Relaxed structures: BaLaGaO4

One point defect at a time was put into BaLaGaO4: O vacancy (next to 1 Ga); Ga vacancy. The perfect cell has 35 atoms. Its lattice was held, and the atoms relaxed.

A neutral O vacancy (next to 1 Ga) in BaLaGaO4 (I4mm), 35-atom cell, relaxed in PBE (VASP):
{"group": "I4", "cell": {"a": 8.88, "c": 12.996}, "sites": [["Ba", "2a", 0, 0, 0.0484], ["Ba", "8c", 0.096, 0.2862, 0.5434], ["Ga", "2a", 0, 0, 0.3356], ["Ga", "8c", 0.1007, 0.3015, 0.906], ["La", "2a", 0, 0, 0.7705], ["La", "8c", 0.1024, 0.3203, 0.2616], ["O", "2a", 0, 0, 0.602], ["O", "4b", 0, 0.5, 0.3996], ["O", "8c", 0.0797, 0.3113, 0.743], ["O", "8c", 0.0994, 0.7994, 0.3805], ["O", "8c", 0.1024, 0.2993, 0.0719], ["O", "8c", 0.1031, 0.8001, 0.8943]]}

A neutral Ga vacancy in BaLaGaO4 (I4mm), 35-atom cell, spin-polarized, relaxed in PBE (VASP):
{"group": "I4", "cell": {"a": 8.88, "c": 12.996}, "sites": [["Ba", "2a", 0, 0, 0.4402], ["Ba", "8c", 0.0957, 0.2872, 0.9439], ["Ga", "8c", 0.0958, 0.3019, 0.3091], ["La", "2a", 0, 0, 0.1723], ["La", "8c", 0.0903, 0.2836, 0.6637], ["O", "2a", 0, 0, 0.0045], ["O", "2a", 0, 0, 0.6283], ["O", "4b", 0, 0.5, 0.2878], ["O", "8c", 0.0975, 0.7951, 0.2865], ["O", "8c", 0.098, 0.2999, 0.4667], ["O", "8c", 0.107, 0.7913, 0.7869], ["O", "8c", 0.1295, 0.3114, 0.1382]]}
